Relaxed structures: SnO2

In SnO2, every Sn atom was replaced by C or Ge. Each began in the structure of SnO2, and the atoms and the lattice relaxed within its symmetry.

SnO2 (I-42d), relaxed in GAM (VASP):
{"group": "I-42d", "cell": {"a": 5.837, "c": 8.232}, "sites": [["O", "8d", 0.1403, 0.75, 0.125], ["Sn", "4a", 0, 0, 0]]}

SnO2 (I-42d), relaxed in LDA (GPAW) (doubtful: it relaxed to a cell whose proportions differ from the given one's by over 8%):
{"group": "I-42d", "cell": {"a": 5.768, "c": 7.444}, "sites": [["O", "8d", 0.1524, 0.75, 0.125], ["Sn", "4a", 0, 0, 0]]}

CO2 (I-42d), relaxed in HSE06 (our DFT code):
{"group": "I-42d", "cell": {"a": 3.909, "c": 5.927}, "sites": [["C", "4a", 0, 0, 0], ["O", "8d", 0.1635, 0.75, 0.125]]}

CO2 (I-42d), relaxed in GAM (VASP):
{"group": "I-42d", "cell": {"a": 3.94, "c": 5.961}, "sites": [["C", "4a", 0, 0, 0], ["O", "8d", 0.1624, 0.75, 0.125]]}

GeO2 (I-42d), relaxed in HSE06 (our DFT code):
{"group": "I-42d", "cell": {"a": 5.12, "c": 7.579}, "sites": [["Ge", "4a", 0, 0, 0], ["O", "8d", 0.137, 0.75, 0.125]]}

GeO2 (I-42d), relaxed in GAM (VASP):
{"group": "I-42d", "cell": {"a": 5.133, "c": 7.604}, "sites": [["Ge", "4a", 0, 0, 0], ["O", "8d", 0.1418, 0.75, 0.125]]}

GeO2 (I-42d), relaxed in LDA (GPAW):
{"group": "I-42d", "cell": {"a": 5.004, "c": 7.409}, "sites": [["Ge", "4a", 0, 0, 0], ["O", "8d", 0.1626, 0.75, 0.125]]}
